Relaxed structures: Sr3V2O8

In Sr3V2O8, one O atom in 16 (2-fold site) was replaced by H, As or Br. All runs used one cell of 26 atoms, in which the atoms and the lattice relaxed.

H substituting for O (2-fold site) in Sr3V2O8 (R-3m), 1 in 16, spin-polarized, relaxed in r2SCAN (doubtful: the cell's symmetry or starting geometry may have kept it from a lower structure):
26
Lattice="2.821 -4.8861 0 2.821 4.8861 0 -2.821 -1.6287 13.3409" pbc="T T T"
O 2.821 1.629 0.243
V 2.821 -1.629 1.462
O 2.821 -3.247 2.041
O 1.42 -0.82 2.041
O 4.222 -0.82 2.041
Sr 2.821 1.629 2.627
Sr 0 0 3.993
O 1.416 -2.44 4.65
O 2.821 -0.006 4.65
O 1.405 2.446 4.65
V 2.821 -1.629 5.207
H 0 0 6.434
Sr 0 -3.257 6.722
O 2.821 -1.629 6.89
V 0 0 8.15
O 1.395 -4.063 8.684
O 0 -1.647 8.684
O 1.426 0.824 8.684
Sr 2.821 -1.629 9.304
Sr 0 -3.257 10.662
O -1.399 -0.808 11.319
O 1.399 -0.808 11.319
O 0 1.616 11.319
V 0 0 11.888
O 0 -3.257 13.12
Sr 2.821 -1.629 13.318

H substituting for O (2-fold site) in Sr3V2O8 (R-3m), 1 in 16, spin-polarized, relaxed in PBEsol (doubtful: the cell's symmetry or starting geometry may have kept it from a lower structure):
26
Lattice="2.8012 -4.8519 0 2.8012 4.8519 0 -2.8012 -1.6173 13.2614" pbc="T T T"
O 2.801 1.617 0.25
V 2.801 -1.617 1.456
O 2.801 -3.235 2.035
O 1.4 -0.808 2.035
O 4.202 -0.808 2.035
Sr 2.801 1.617 2.615
Sr 0 0 3.972
O 1.396 -2.428 4.619
O 2.801 0.005 4.619
O 1.405 2.423 4.619
V 2.801 -1.617 5.18
H 0 0 6.387
Sr 0 -3.235 6.667
O 2.801 -1.617 6.864
V 0 0 8.096
O 1.383 -4.033 8.635
O 0 -1.638 8.635
O 1.419 0.819 8.635
Sr 2.801 -1.617 9.254
Sr 0 -3.235 10.606
O -1.399 -0.808 11.243
O 1.399 -0.808 11.243
O 0 1.615 11.243
V 0 0 11.816
O 0 -3.235 13.032
Sr 2.801 -1.617 13.241

H substituting for O (2-fold site) in Sr3V2O8 (R-3m), 1 in 16, spin-polarized, relaxed in r2SCAN+rVV10 (doubtful: the cell's symmetry or starting geometry may have kept it from a lower structure):
26
Lattice="2.8024 -4.854 0 2.8024 4.854 0 -2.8024 -1.618 13.3221" pbc="T T T"
O 2.802 1.618 0.244
V 2.802 -1.618 1.46
O 2.802 -3.231 2.043
O 1.405 -0.811 2.043
O 4.2 -0.811 2.043
Sr 2.802 1.618 2.622
Sr 0 0 3.997
O 1.401 -2.427 4.639
O 2.802 0 4.639
O 1.402 2.427 4.639
V 2.802 -1.618 5.2
H 0 0 6.417
Sr 0 -3.236 6.712
O 2.802 -1.618 6.883
V 0 0 8.133
O 1.382 -4.034 8.676
O 0 -1.641 8.676
O 1.421 0.82 8.676
Sr 2.802 -1.618 9.289
Sr 0 -3.236 10.651
O -1.396 -0.806 11.298
O 1.396 -0.806 11.298
O 0 1.612 11.298
V 0 0 11.87
O 0 -3.236 13.098
Sr 2.802 -1.618 13.302

As substituting for O (2-fold site) in Sr3V2O8 (R-3m), 1 in 16, spin-polarized, relaxed in r2SCAN (doubtful: the cell's symmetry or starting geometry may have kept it from a lower structure):
26
Lattice="2.8154 -4.8764 0 2.8154 4.8764 0 -2.8154 -1.6255 14.0649" pbc="T T T"
O 2.815 1.625 0.244
V 2.815 -1.625 1.455
O 2.815 -3.241 2.024
O 1.416 -0.818 2.024
O 4.215 -0.818 2.024
Sr 2.815 1.625 2.682
Sr 0 0 3.897
O 1.428 -2.426 4.729
O 2.815 -0.024 4.729
O 1.387 2.45 4.729
V 2.815 -1.625 5.361
As 0 0 6.746
Sr 2.815 1.625 6.833
O 2.815 -1.625 7.084
V 0 0 9.027
O 1.401 -4.06 9.484
O 0 -1.633 9.484
O 1.414 0.816 9.484
Sr 2.815 -1.625 9.852
Sr 0 -3.251 11.436
O -1.397 -0.806 12.026
O 1.397 -0.806 12.026
O 0 1.613 12.026
V 0 0 12.61
O 0 -3.251 13.839
Sr 2.815 -1.625 14.02

As substituting for O (2-fold site) in Sr3V2O8 (R-3m), 1 in 16, spin-polarized, relaxed in PBEsol (doubtful: the cell's symmetry or starting geometry may have kept it from a lower structure):
26
Lattice="2.7939 -4.8392 0 2.7939 4.8392 0 -2.7939 -1.6131 13.9902" pbc="T T T"
O 2.794 1.613 0.25
V 2.794 -1.613 1.449
O 2.794 -3.228 2.019
O 1.395 -0.806 2.019
O 4.193 -0.806 2.019
Sr 2.794 1.613 2.665
Sr 0 0 3.88
O 1.408 -2.413 4.702
O 2.794 -0.013 4.702
O 1.386 2.426 4.702
V 2.794 -1.613 5.339
As 0 0 6.7
Sr 2.794 1.613 6.782
O 2.794 -1.613 7.062
V 0 0 8.979
O 1.381 -4.024 9.439
O 0 -1.631 9.439
O 1.413 0.816 9.439
Sr 2.794 -1.613 9.799
Sr 0 -3.226 11.376
O -1.396 -0.806 11.956
O 1.396 -0.806 11.956
O 0 1.612 11.956
V 0 0 12.541
O 0 -3.226 13.757
Sr 2.794 -1.613 13.944

As substituting for O (2-fold site) in Sr3V2O8 (R-3m), 1 in 16, spin-polarized, relaxed in r2SCAN+rVV10 (doubtful: the cell's symmetry or starting geometry may have kept it from a lower structure):
26
Lattice="2.7974 -4.8452 0 2.7974 4.8452 0 -2.7974 -1.6151 14.0031" pbc="T T T"
O 2.797 1.615 0.242
V 2.797 -1.615 1.448
O 2.797 -3.227 2.018
O 1.401 -0.809 2.018
O 4.193 -0.809 2.018
Sr 2.797 1.615 2.679
Sr 0 0 3.887
O 1.415 -2.413 4.718
O 2.797 -0.019 4.718
O 1.383 2.432 4.718
V 2.797 -1.615 5.354
As 0 0 6.708
Sr 2.797 1.615 6.874
O 2.797 -1.615 7.084
V 0 0 8.977
O 1.381 -4.027 9.423
O 0 -1.636 9.423
O 1.416 0.818 9.423
Sr 2.797 -1.615 9.794
Sr 0 -3.23 11.378
O -1.393 -0.804 11.956
O 1.393 -0.804 11.956
O 0 1.609 11.956
V 0 0 12.546
O 0 -3.23 13.769
Sr 2.797 -1.615 13.957

Br substituting for O (2-fold site) in Sr3V2O8 (R-3m), 1 in 16, spin-polarized, relaxed in r2SCAN (doubtful: the cell's symmetry or starting geometry may have kept it from a lower structure):
26
Lattice="2.8402 -4.9195 0 2.8402 4.9195 0 -2.8402 -1.6398 13.82" pbc="T T T"
O 2.84 1.64 0.253
V 2.84 -1.64 1.429
O 2.84 -3.263 1.989
O 1.434 -0.828 1.989
O 4.246 -0.828 1.989
Sr 2.84 1.64 2.694
Sr 0 0 3.804
O 1.446 -2.445 4.702
O 2.84 -0.03 4.702
O 1.394 2.475 4.702
V 2.84 -1.64 5.31
Br 0 0 6.595
Sr 0 -3.28 6.984
O 2.84 -1.64 7.031
V 0 0 8.937
O 1.362 -4.066 9.213
O 0 -1.707 9.213
O 1.478 0.853 9.213
Sr 2.84 -1.64 9.625
Sr 0 -3.28 11.153
O -1.395 -0.805 11.781
O 1.395 -0.805 11.781
O 0 1.611 11.781
V 0 0 12.377
O 0 -3.28 13.574
Sr 2.84 -1.64 13.748

Br substituting for O (2-fold site) in Sr3V2O8 (R-3m), 1 in 16, spin-polarized, relaxed in PBEsol (doubtful: the cell's symmetry or starting geometry may have kept it from a lower structure):
26
Lattice="2.8203 -4.8849 0 2.8203 4.8849 0 -2.8203 -1.6283 13.7198" pbc="T T T"
O 2.82 1.628 0.26
V 2.82 -1.628 1.422
O 2.82 -3.252 1.982
O 1.414 -0.817 1.982
O 4.226 -0.817 1.982
Sr 2.82 1.628 2.677
Sr 0 0 3.782
O 1.425 -2.434 4.672
O 2.82 -0.017 4.672
O 1.395 2.451 4.672
V 2.82 -1.628 5.279
Br 0 0 6.547
Sr 0 -3.257 6.915
O 2.82 -1.628 7
V 0 0 8.866
O 1.347 -4.034 9.143
O 0 -1.701 9.143
O 1.473 0.851 9.143
Sr 2.82 -1.628 9.555
Sr 0 -3.257 11.071
O -1.395 -0.806 11.685
O 1.395 -0.806 11.685
O 0 1.611 11.685
V 0 0 12.283
O 0 -3.257 13.465
Sr 2.82 -1.628 13.648

Br substituting for O (2-fold site) in Sr3V2O8 (R-3m), 1 in 16, spin-polarized, relaxed in r2SCAN+rVV10 (doubtful: the cell's symmetry or starting geometry may have kept it from a lower structure):
26
Lattice="2.8209 -4.8859 0 2.8209 4.8859 0 -2.8209 -1.6286 13.7942" pbc="T T T"
O 2.821 1.629 0.253
V 2.821 -1.629 1.427
O 2.821 -3.248 1.99
O 1.419 -0.819 1.99
O 4.223 -0.819 1.99
Sr 2.821 1.629 2.685
Sr 0 0 3.808
O 1.43 -2.432 4.691
O 2.821 -0.022 4.691
O 1.391 2.454 4.691
V 2.821 -1.629 5.302
Br 0 0 6.584
Sr 0 -3.257 6.977
O 2.821 -1.629 7.025
V 0 0 8.918
O 1.346 -4.034 9.196
O 0 -1.703 9.196
O 1.475 0.852 9.196
Sr 2.821 -1.629 9.607
Sr 0 -3.257 11.136
O -1.392 -0.804 11.75
O 1.392 -0.804 11.75
O 0 1.607 11.75
V 0 0 12.35
O 0 -3.257 13.545
Sr 2.821 -1.629 13.725
